Relaxed structures: Mn2PdNiSb2

Biaxial strain was applied to Mn2PdNiSb2 in the (0001) plane. Positive strain is tensile. Indices refer to the conventional cell of the ordered crystal (R3m). On the cubic axes of the simpler crystal in which Ni and Pd aren't told apart, (0001) is of the type {111}. The atoms and the rest of the lattice relaxed, so that the only stress is the imposed one.

Mn2PdNiSb2 (R3m), -1% biaxial strain in the (0001) plane, spin-polarized, relaxed in PBEsol (VASP):
{"group": "R3m", "cell": {"a": 4.168, "c": 21.025}, "sites": [["Mn", "3a", 0, 0, 0.3729], ["Mn", "3a", 0, 0, 0.8804], ["Ni", "3a", 0, 0, 0.999], ["Pd", "3a", 0, 0, 0.5011], ["Sb", "3a", 0, 0, 0.1182], ["Sb", "3a", 0, 0, 0.6283]]}

Mn2PdNiSb2 (R3m), +1% biaxial strain in the (0001) plane, spin-polarized, relaxed in PBEsol (VASP):
{"group": "R3m", "cell": {"a": 4.252, "c": 20.615}, "sites": [["Mn", "3a", 0, 0, 0.3714], ["Mn", "3a", 0, 0, 0.8787], ["Ni", "3a", 0, 0, 0.999], ["Pd", "3a", 0, 0, 0.5007], ["Sb", "3a", 0, 0, 0.1205], ["Sb", "3a", 0, 0, 0.6296]]}

Mn2PdNiSb2 (R3m), +2% biaxial strain in the (0001) plane, spin-polarized, relaxed in PBEsol (VASP):
{"group": "R3m", "cell": {"a": 4.294, "c": 20.428}, "sites": [["Mn", "3a", 0, 0, 0.3707], ["Mn", "3a", 0, 0, 0.8778], ["Ni", "3a", 0, 0, 0.999], ["Pd", "3a", 0, 0, 0.5005], ["Sb", "3a", 0, 0, 0.1216], ["Sb", "3a", 0, 0, 0.6303]]}

Mn2PdNiSb2 (R3m), +2% biaxial strain in the (0001) plane, other dimensions held, spin-polarized, relaxed in PBEsol (VASP):
{"group": "R3m", "cell": {"a": 4.294, "c": 20.817}, "sites": [["Mn", "3a", 0, 0, 0.3715], ["Mn", "3a", 0, 0, 0.8786], ["Ni", "3a", 0, 0, 0.9991], ["Pd", "3a", 0, 0, 0.5007], ["Sb", "3a", 0, 0, 0.1206], ["Sb", "3a", 0, 0, 0.6295]]}
